Computed properties of LaYTi2O6 (P-3m1)

This crystal was modelled from LaYAl2O6 (P-3m1; itself made from YAlO3 by substitution) by replacing Al by Ti.

The geometry is from LDA (VASP, 520 eV cutoff) under symmetry constraints. Values from the machine-learned potential MACE-MPA-0 follow a separate relaxation.

Computing times, on virtual CPUs of a shared server
Method | k-points | One run
LDA (VASP) | 10×10×3 | 3.1 min on 1 CPU
MACE-MPA-0 | n/a | under 1 s on 1 CPU
One run is the wall time to compute the 10-atom cell from scratch, at fixed geometry with those k-points, plus any analysis of its bands, orbitals and charges, which differs between methods.

A machine-learned potential finds that this structure, once disturbed, distorts and gains at least 60 meV per atom. The density of states is a broadened average over interpolated bands, and can be 20% or more from the value at the Fermi level itself. The orbitals' densities at the program's own Fermi level add up to more than the LDA density of states. Two such values in three are over 10% too low, and some by half.

The crystal is trigonal (P-3m1). Its primitive cell in fractional coordinates:
a, b, c = 3.582, 3.582, 11.599 Å; α, β, γ = 90°, 90°, 120°
O 0.6667 0.3333 0.9065
O 0.3333 0.6667 0.4226
O 0.3333 0.6667 0.0935
O 0.6667 0.3333 0.5774
O 0 0 0.7384
O 0 0 0.2616
Ti 0.3333 0.6667 0.2593
Ti 0.6667 0.3333 0.7407
Y 0 0 0.5
La 0 0 0

At 0 K, MACE-MPA-0 finds it unstable, with imaginary vibration in a supercell of 40 atoms (down to 99i cm⁻¹).

Property | Method and value
Formation energy (eV/atom) | LDA gives −3.526, MACE-MPA-0 gives −3.279
Volume per atom (Å³) | LDA gives 12.89, MACE-MPA-0 gives 13.55
Bulk modulus (GPa) | MACE-MPA-0 gives 147
Density of states at E_F (states/eV per atom) | LDA gives 0.44

It has no band gap in LDA, and the states at the Fermi level are mainly Ti d.